PbPt2S3Se3 (Cm)

PbPt2S3Se3 was built from SnPt2S3Se3 (Cm; itself made from PtSe2 by substitution) by replacing Sn by Ti, then replacing Ti by Pb.

How was it computed?
Quantum ESPRESSO relaxed the cell in rev-vdW-DF2, with GBRV 1.5 ultrasoft PBE pseudopotentials, cutoffs of 45 Ry for the orbitals and 360 Ry for the density, and Gaussian smearing of 0.1 eV. That geometry also served for the hybrid HSE06 (VASP).

Computing times, on virtual CPUs of a shared Intel Xeon server
Method | k-points | One run
rev-vdW-DF2 (Quantum ESPRESSO) | 10×10×4 | 4.3 min on 16 CPUs
r2SCAN+rVV10 (VASP) | 10×10×4 | not given
HSE06 (VASP) | 10×10×4 | not given
One run is the wall time to compute the 9-atom cell from scratch, at fixed geometry with those k-points, plus any analysis of its bands, orbitals and charges, which differs between methods. HSE06 (VASP) takes its exact exchange from every second k-point along each axis.

The formation energy's elemental references include the S8 molecule. HSE06 tends to make a metal's bands too wide and its moments too large, so a GGA is often nearer to measurement. The density of states is a broadened average over interpolated bands, and can be 20% or more from the value at the Fermi level itself.

Where are the atoms?
The crystal is monoclinic (Cm). Its primitive cell in fractional coordinates:
a, b, c = 6.068, 6.068, 9.551 Å; α, β, γ = 104.89°, 104.89°, 36.27°
S 0.6965 0.6965 0.6012
S 0.3198 0.3198 0.9004
S 0.6677 0.6677 0.0956
Se 0.9878 0.9878 0.7037
Se 0.0147 0.0147 0.3069
Se 0.3175 0.3175 0.3895
Pb 0.9931 0.9931 0.0019
Pt 0.3374 0.3374 0.659
Pt 0.6654 0.6654 0.3418

What does the calculation predict?
Method | Formation energy (eV/atom) | Volume per atom (Å³) | Density of states at E_F (states/eV per atom)
rev-vdW-DF2 | −0.329 | 22.25 | 0.12
HSE06 | n/a | n/a | 0.05

It has no band gap in rev-vdW-DF2, and the states at the Fermi level are mainly Se p and S p. It has none in HSE06 either.